Relaxed structures: AuCrV2O7

One point defect at a time was put into AuCrV2O7: O vacancy (next to 1 Au, 1 Cr and 1 V); Cr interstitial. The perfect cell has 33 atoms. Its lattice was held, and the atoms relaxed.

AuCrV2O7 (C2), spin-polarized, relaxed in PBEsol (Quantum ESPRESSO):
{"group": "C2", "cell": {"a": 7.135, "b": 7.983, "c": 4.952, "beta": 106.78}, "sites": [["Au", "2a", 0, 0.2742, 0], ["Cr", "2a", 0, 0.8331, 0], ["O", "2b", 0, 0.4127, 0.5], ["O", "4c", 0.1175, 0.0055, 0.2716], ["O", "4c", 0.1544, 0.6669, 0.2512], ["O", "4c", 0.2061, 0.8371, 0.8094], ["V", "4c", 0.21, 0.4805, 0.4072]]}

A neutral O vacancy (next to 1 Au, 1 Cr and 1 V) in AuCrV2O7 (C2), 33-atom cell, spin-polarized, relaxed in PBEsol (Quantum ESPRESSO):
32
Lattice="-5.837 0 -4.5783 -4.8616 -3.9913 4.8807 -4.8616 3.9913 4.8807" pbc="T T T"
O -5.258 0.028 -3.283
V -4.373 -0.078 -1.843
O -7.609 -0.003 -1.052
O -8.933 2.667 -0.598
Au -7.086 2.181 0.241
Au -10.69 -1.745 0.296
Cr -7.226 -1.318 0.268
Cr -10.671 2.656 0.323
O -8.895 -1.365 1.241
O -2.711 1.371 1.3
O -6.364 -2.694 1.405
O -9.93 1.292 1.449
O -6.691 0.067 1.501
V -2.539 -0.165 1.974
O -4.199 -0.753 2.272
V -9.733 -0.157 2.251
O -7.665 3.261 2.746
O -11.322 -0.693 2.763
V -5.75 -0.144 2.924
V -12.962 -0.16 3.217
O -5.529 1.336 3.668
O -8.876 0.062 3.752
O -9.133 -2.626 3.858
O -6.653 -1.269 3.996
O -12.766 1.327 3.963
Au -9.749 2.067 4.47
Cr -8.337 -1.308 5.017
O -6.528 2.819 5.802
O -10.081 -1.295 5.946
O -7.898 0.049 6.296
V -10.931 -0.181 7.034
O -10.081 0.068 8.493

A neutral Cr interstitial in AuCrV2O7 (C2), 33-atom cell, spin-polarized, relaxed in PBEsol (Quantum ESPRESSO):
34
Lattice="-5.837 0 -4.5783 -4.8616 -3.9913 4.8807 -4.8616 3.9913 4.8807" pbc="T T T"
O -5.423 0.035 -3.197
V -4.411 -0.27 -1.862
O -5.403 -1.293 -0.776
O -7.835 0.173 -0.813
O -9.05 2.788 -0.53
Cr -7.147 -1.37 0.224
Cr -8.039 1.575 0.592
O -8.843 -1.498 1.194
O -6.349 -2.689 1.362
O -9.792 1.284 1.362
O -2.556 1.44 1.394
O -6.897 0.191 1.485
V -2.606 -0.085 2.105
O -7.792 2.974 2.13
V -9.664 -0.264 2.197
O -4.325 -0.461 2.373
O -11.457 -0.632 2.564
V -5.922 -0.027 2.949
V -13.093 -0.088 3.177
O -8.797 -0.018 3.678
O -8.851 -2.842 3.813
O -5.765 1.405 3.794
O -12.824 1.43 3.863
O -6.61 -1.296 4
Au -10.929 -1.263 4.397
Au -4.795 -1.772 4.808
Cr -4.986 2.707 4.947
Cr -8.247 -1.373 5.044
Au -8.45 2.225 5.015
O -6.647 2.702 5.94
O -9.988 -1.481 6.142
O -8.016 0.131 6.234
V -11.005 -0.204 7.001
O -10.389 0.06 8.576
